Relaxed structures: LaRh3Ga2

In LaRh3Ga2, every La atom was replaced by Ca or Y. Each began in the structure of LaRh3Ga2, and the atoms and the lattice relaxed within its symmetry.

LaRh3Ga2 (P6/mmm), relaxed in rev-vdW-DF2 (VASP):
{"group": "P6/mmm", "cell": {"a": 5.624, "c": 3.836}, "sites": [["Ga", "2c", "1/3", "2/3", 0], ["La", "1a", 0, 0, 0], ["Rh", "3g", 0, 0.5, 0.5]]}

LaRh3Ga2 (P6/mmm), relaxed in mBEEF (VASP):
{"group": "P6/mmm", "cell": {"a": 5.607, "c": 3.802}, "sites": [["Ga", "2c", "1/3", "2/3", 0], ["La", "1a", 0, 0, 0], ["Rh", "3g", 0, 0.5, 0.5]]}

LaRh3Ga2 (P6/mmm), relaxed in r2SCAN+SOC (our DFT code):
{"group": "P6/mmm", "cell": {"a": 5.645, "c": 3.802}, "sites": [["Ga", "2c", "1/3", "2/3", 0], ["La", "1a", 0, 0, 0], ["Rh", "3g", 0, 0.5, 0.5]]}

LaRh3Ga2 (P6/mmm), relaxed in HSE06 (our DFT code):
{"group": "P6/mmm", "cell": {"a": 5.677, "c": 3.747}, "sites": [["Ga", "2c", "1/3", "2/3", 0], ["La", "1a", 0, 0, 0], ["Rh", "3g", 0, 0.5, 0.5]]}

LaRh3Ga2 (P6/mmm), relaxed in HISS+SOC (our DFT code):
{"group": "P6/mmm", "cell": {"a": 5.673, "c": 3.721}, "sites": [["Ga", "2c", "1/3", "2/3", 0], ["La", "1a", 0, 0, 0], ["Rh", "3g", 0, 0.5, 0.5]]}

CaRh3Ga2 (P6/mmm), relaxed in rev-vdW-DF2 (VASP):
{"group": "P6/mmm", "cell": {"a": 5.598, "c": 3.799}, "sites": [["Ca", "1a", 0, 0, 0], ["Ga", "2c", "1/3", "2/3", 0], ["Rh", "3g", 0, 0.5, 0.5]]}

CaRh3Ga2 (P6/mmm), relaxed in mBEEF (VASP):
{"group": "P6/mmm", "cell": {"a": 5.585, "c": 3.768}, "sites": [["Ca", "1a", 0, 0, 0], ["Ga", "2c", "1/3", "2/3", 0], ["Rh", "3g", 0, 0.5, 0.5]]}

CaRh3Ga2 (P6/mmm), relaxed in HISS+SOC (our DFT code):
{"group": "P6/mmm", "cell": {"a": 5.639, "c": 3.705}, "sites": [["Ca", "1a", 0, 0, 0], ["Ga", "2c", "1/3", "2/3", 0], ["Rh", "3g", 0, 0.5, 0.5]]}

YRh3Ga2 (P6/mmm), relaxed in PBEsol (our DFT code):
{"group": "P6/mmm", "cell": {"a": 5.5, "c": 3.794}, "sites": [["Ga", "2c", "1/3", "2/3", 0], ["Rh", "3g", 0, 0.5, 0.5], ["Y", "1a", 0, 0, 0]]}

YRh3Ga2 (P6/mmm), relaxed in rev-vdW-DF2 (VASP):
{"group": "P6/mmm", "cell": {"a": 5.54, "c": 3.814}, "sites": [["Ga", "2c", "1/3", "2/3", 0], ["Rh", "3g", 0, 0.5, 0.5], ["Y", "1a", 0, 0, 0]]}

YRh3Ga2 (P6/mmm), relaxed in mBEEF (VASP):
{"group": "P6/mmm", "cell": {"a": 5.542, "c": 3.765}, "sites": [["Ga", "2c", "1/3", "2/3", 0], ["Rh", "3g", 0, 0.5, 0.5], ["Y", "1a", 0, 0, 0]]}

YRh3Ga2 (P6/mmm), relaxed in r2SCAN+SOC (our DFT code):
{"group": "P6/mmm", "cell": {"a": 5.561, "c": 3.773}, "sites": [["Ga", "2c", "1/3", "2/3", 0], ["Rh", "3g", 0, 0.5, 0.5], ["Y", "1a", 0, 0, 0]]}

YRh3Ga2 (P6/mmm), relaxed in HSE06 (our DFT code):
{"group": "P6/mmm", "cell": {"a": 5.585, "c": 3.734}, "sites": [["Ga", "2c", "1/3", "2/3", 0], ["Rh", "3g", 0, 0.5, 0.5], ["Y", "1a", 0, 0, 0]]}

YRh3Ga2 (P6/mmm), relaxed in HISS+SOC (our DFT code):
{"group": "P6/mmm", "cell": {"a": 5.581, "c": 3.707}, "sites": [["Ga", "2c", "1/3", "2/3", 0], ["Rh", "3g", 0, 0.5, 0.5], ["Y", "1a", 0, 0, 0]]}

CaRh3Ga2 (P6/mmm), held on the lattice of LaRh3Ga2, relaxed in r2SCAN (our DFT code):
{"group": "P6/mmm", "cell": {"a": 5.64, "c": 3.807}, "sites": [["Ca", "1a", 0, 0, 0], ["Ga", "2c", "1/3", "2/3", 0], ["Rh", "3g", 0, 0.5, 0.5]]}

CaRh3Ga2 (P6/mmm), held on the lattice of LaRh3Ga2, relaxed in PBEsol (our DFT code):
{"group": "P6/mmm", "cell": {"a": 5.575, "c": 3.818}, "sites": [["Ca", "1a", 0, 0, 0], ["Ga", "2c", "1/3", "2/3", 0], ["Rh", "3g", 0, 0.5, 0.5]]}

CaRh3Ga2 (P6/mmm), held on the lattice of LaRh3Ga2, relaxed in rev-vdW-DF2 (VASP):
{"group": "P6/mmm", "cell": {"a": 5.624, "c": 3.836}, "sites": [["Ca", "1a", 0, 0, 0], ["Ga", "2c", "1/3", "2/3", 0], ["Rh", "3g", 0, 0.5, 0.5]]}

CaRh3Ga2 (P6/mmm), held on the lattice of LaRh3Ga2, relaxed in mBEEF (VASP):
{"group": "P6/mmm", "cell": {"a": 5.607, "c": 3.802}, "sites": [["Ca", "1a", 0, 0, 0], ["Ga", "2c", "1/3", "2/3", 0], ["Rh", "3g", 0, 0.5, 0.5]]}

CaRh3Ga2 (P6/mmm), held on the lattice of LaRh3Ga2, relaxed in r2SCAN+SOC (our DFT code):
{"group": "P6/mmm", "cell": {"a": 5.645, "c": 3.802}, "sites": [["Ca", "1a", 0, 0, 0], ["Ga", "2c", "1/3", "2/3", 0], ["Rh", "3g", 0, 0.5, 0.5]]}

CaRh3Ga2 (P6/mmm), held on the lattice of LaRh3Ga2, relaxed in HSE06 (our DFT code):
{"group": "P6/mmm", "cell": {"a": 5.677, "c": 3.747}, "sites": [["Ca", "1a", 0, 0, 0], ["Ga", "2c", "1/3", "2/3", 0], ["Rh", "3g", 0, 0.5, 0.5]]}

CaRh3Ga2 (P6/mmm), held on the lattice of LaRh3Ga2, relaxed in HISS+SOC (our DFT code):
{"group": "P6/mmm", "cell": {"a": 5.673, "c": 3.721}, "sites": [["Ca", "1a", 0, 0, 0], ["Ga", "2c", "1/3", "2/3", 0], ["Rh", "3g", 0, 0.5, 0.5]]}
